Relaxed structures: La2NiGaO6

One point defect at a time was put into La2NiGaO6: O vacancy (site 1 of 2); O vacancy (site 2 of 2); Ga vacancy. The perfect cell has 40 atoms. Its lattice was held, and the atoms relaxed.

La2NiGaO6 (C2/m), spin-polarized, relaxed in PBEsol:
{"group": "C2/m", "cell": {"a": 9.407, "b": 5.378, "c": 5.475, "beta": 124.62}, "sites": [["Ga", "2d", 0, 0.5, 0.5], ["La", "4i", 0.2477, 0.5, 0.2419], ["Ni", "2a", 0, 0, 0], ["O", "4i", 0.2468, 0.5, 0.6776], ["O", "8j", 0.0391, 0.2474, 0.7944]]}

La2NiGaO6 (C2/m), spin-polarized, relaxed in r2SCAN:
{"group": "C2/m", "cell": {"a": 9.482, "b": 5.393, "c": 5.472, "beta": 123.84}, "sites": [["Ga", "2d", 0, 0.5, 0.5], ["La", "4i", 0.2471, 0.5, 0.2411], ["Ni", "2a", 0, 0, 0], ["O", "4i", 0.2402, 0.5, 0.6723], ["O", "8j", 0.0385, 0.2455, 0.7956]]}

A neutral O vacancy (site 1 of 2) in La2NiGaO6 (C2/m), 40-atom cell, spin-polarized, relaxed in PBEsol:
39
Lattice="3.0574 5.3781 -4.5423 3.0574 -5.3781 -4.5423 -9.4065 0 0.111" pbc="T T T"
Ni -3.199 0 -8.872
La 3.093 0 -7.97
Ga 0.03 0 -6.732
O 1.751 0 -6.025
O -3.045 -2.742 -5.94
O -3.045 2.742 -5.94
La 1.487 -2.733 -5.595
La -3.24 0 -5.576
La 1.487 2.733 -5.595
O -0.744 -1.313 -5.548
O -0.744 1.313 -5.548
O -0.622 -4.018 -5.412
O -5.315 -1.327 -5.379
O -5.315 1.327 -5.379
O -0.622 4.018 -5.412
O -5.338 -4.053 -5.264
O -5.338 4.053 -5.264
Ni -1.675 -2.705 -4.504
Ni 3.051 0 -4.54
Ni -1.675 2.705 -4.504
O -2.662 -1.336 -3.602
O 2 -1.334 -3.614
O -2.662 1.336 -3.602
O 2 1.334 -3.614
O 2.161 -4.076 -3.54
O -2.779 -4.048 -3.54
La -0.136 0 -3.454
O -2.779 4.048 -3.54
O 2.161 4.076 -3.54
La -4.752 -2.605 -3.353
La -4.752 2.605 -3.353
O -0.247 -2.688 -3.038
O -4.961 0 -2.979
O -0.247 2.688 -3.038
Ga -3.182 0 -2.219
Ga -7.876 -2.662 -2.139
Ga -7.876 2.662 -2.139
O -1.434 0 -1.504
La -6.31 0 -1.017

A neutral O vacancy (site 2 of 2) in La2NiGaO6 (C2/m), 40-atom cell, spin-polarized, relaxed in PBEsol:
39
Lattice="3.0574 5.3781 -4.5423 3.0574 -5.3781 -4.5423 -9.4065 0 0.111" pbc="T T T"
Ni -3.286 -0.024 -8.947
O 4.989 1.195 -8.016
La 2.971 -0.143 -7.911
O -1.905 -0.229 -7.431
Ga -0.146 0.041 -6.812
Ga -4.791 -2.676 -6.685
O -2.912 -2.674 -5.912
O 1.476 -0.263 -5.884
O -3.052 2.582 -5.943
La 1.454 2.63 -5.682
La 1.528 -2.825 -5.563
La -3.269 0.128 -5.566
O -5.293 -1.19 -5.501
O -0.624 3.923 -5.518
O -5.646 1.463 -5.426
O -0.637 -4.017 -5.336
O -5.349 -3.906 -5.257
O -0.726 1.163 -5.29
Ni -1.564 -2.564 -4.577
Ni 3.036 -0.011 -4.552
Ni -1.656 2.663 -4.473
O 2.256 -1.474 -3.656
O -2.534 -1.217 -3.693
O 2.073 3.88 -3.704
O -2.615 4.082 -3.64
O 2.066 1.216 -3.456
O -2.703 1.5 -3.454
La -4.821 2.737 -3.467
O -2.722 -3.94 -3.369
La -4.721 -2.528 -3.351
La 0.003 -0.029 -3.329
O -0.273 -2.48 -3.21
O -4.885 0.035 -3.014
O -0.247 2.674 -2.995
Ga 1.536 -2.681 -2.312
Ga -3.144 0.051 -2.216
O -1.406 -0.012 -1.429
O -8.331 -1.225 -0.999
La -6.256 0.127 -1.015

A neutral O vacancy (site 2 of 2) in La2NiGaO6 (C2/m), 40-atom cell, spin-polarized, relaxed in r2SCAN:
39
Lattice="3.0376 5.3931 -4.5513 3.0376 -5.3931 -4.5513 -9.4815 0 0.0197" pbc="T T T"
Ni -3.398 -0.022 -9.058
La 2.935 -0.132 -7.966
O 4.942 1.223 -8.013
O -1.959 -0.21 -7.513
Ga -0.202 0.059 -6.885
Ga -4.903 -2.685 -6.793
O -3.008 -2.657 -5.978
O -3.147 2.59 -6.021
O 1.399 -0.251 -5.929
La 1.411 2.639 -5.699
La 1.489 -2.834 -5.596
O -5.413 -1.172 -5.617
La -3.349 0.124 -5.641
O -0.684 3.928 -5.576
O -5.751 1.465 -5.497
O -0.702 -4.035 -5.409
O -5.44 -3.892 -5.383
O -0.795 1.158 -5.349
Ni -1.635 -2.585 -4.613
Ni 3.018 -0.013 -4.558
Ni -1.716 2.668 -4.529
O 2.253 -1.482 -3.684
O -2.579 -1.203 -3.738
O 2.062 3.864 -3.69
O -2.669 4.096 -3.688
O 2.056 1.186 -3.452
O -2.755 1.501 -3.508
La -4.893 2.75 -3.54
O -2.773 -3.944 -3.429
La -4.793 -2.543 -3.437
La -0.038 -0.03 -3.352
O -0.297 -2.501 -3.242
O -4.94 0.021 -3.081
O -0.262 2.667 -3.037
Ga 1.533 -2.686 -2.315
Ga -3.193 0.046 -2.27
O -1.459 -0.01 -1.445
O -8.401 -1.247 -1.117
La -6.323 0.121 -1.088

A neutral Ga vacancy in La2NiGaO6 (C2/m), 40-atom cell, spin-polarized, relaxed in PBEsol:
{"group": "C2/m", "cell": {"a": 10.951, "b": 10.756, "c": 9.407, "beta": 124.62}, "sites": [["Ga", "2d", 0, 0.5, 0.5], ["Ga", "4g", 0, 0.2499, 0], ["La", "4i", 0.1226, 0, 0.2628], ["La", "4i", 0.1444, 0.5, 0.2633], ["La", "8j", 0.1236, 0.2392, 0.7403], ["Ni", "4f", 0.25, 0.25, 0.5], ["Ni", "4i", 0.2444, 0.5, 0.9886], ["O", "4i", 0.0839, 0.5, 0.7463], ["O", "4i", 0.1144, 0, 0.7782], ["O", "8j", 0.0962, 0.2517, 0.2544], ["O", "8j", 0.1438, 0.1291, 0.5233], ["O", "8j", 0.1454, 0.3755, 0.0347], ["O", "8j", 0.1471, 0.3726, 0.5385], ["O", "8j", 0.1505, 0.1236, 0.0468]]}
